Computed properties of SrGaAlSe4 (P4/nbm)

The starting structure is a calculated one, made by putting other elements into a structure from the Materials Project or the Crystallography Open Database and relaxing it with the learned potential PET-OMat.

Method
HSE06: hybrid DFT (our DFT code), gave the structure
r2SCAN: meta-GGA DFT (our DFT code), relaxed for itself
PET-OMat-S: machine-learned potential, relaxed for itself

Computing times, on virtual CPUs of a shared AMD EPYC server
Method | k-points | One run
HSE06 (our DFT code) | 3×3×4 | 54 s on 4 CPUs
HSE06 (VASP) | 2×2×3 | not given
r2SCAN (our DFT code) | 3×3×4 | 56 s on 1 CPU
r2SCAN+D3(BJ)-ATM (our DFT code) | 3×3×4 | 30 s on 1 CPU
TASK (VASP) | 3×3×4 | not given
HISS (our DFT code) | 2×2×2 | 93 s on 1 CPU
PET-OMat-S | n/a | under 1 s on 1 CPU
One run is the wall time to compute the 14-atom cell from scratch, at fixed geometry with those k-points, plus any analysis of its bands, orbitals and charges, which differs between methods. Semilocal runs correct the energies, forces and stresses of HSE06 (VASP) for a coarse k-mesh, and a single run's time leaves them out.

Structure
The crystal is tetragonal (P4/nbm). Its primitive cell in POSCAR format:
SrGaAlSe4
1.0
7.8092 0 0
0 7.8092 0
0 0 6.2336
Al Ga Se Sr
2 2 8 2
Direct
0.5 0 0
0 0.5 0
0.5 0 0.5
0 0.5 0.5
0.8333 0.6667 0.2452
0.6667 0.8333 0.7548
0.3333 0.8333 0.2452
0.1667 0.6667 0.7548
0.1667 0.3333 0.2452
0.3333 0.1667 0.7548
0.6667 0.1667 0.2452
0.8333 0.3333 0.7548
0 0 0
0.5 0.5 0

Sr has 8 Se at 3.29 Å; Al has 4 Se at 2.39 Å; Ga has 4 Se at 2.43 Å.

Stability
At 0 K, PBEsol in the program GPAW finds no imaginary vibration at the zone centre.

Properties
Property | HSE06 | r2SCAN | PET-OMat-S
Band gap (eV) | 2.76 | 2.29 | n/a
Formation energy (eV/atom) | −1.318 | −1.353 | −1.158
Volume per atom (Å³) | 27.15 | 27.11 | 27.78
Bulk modulus (GPa) | n/a | n/a | 26
Harmonic-mean electron mass (m_e) | n/a | 0.332 | n/a
Harmonic-mean hole mass (m_e) | n/a | 0.74 | n/a

In HSE06 the gap is indirect.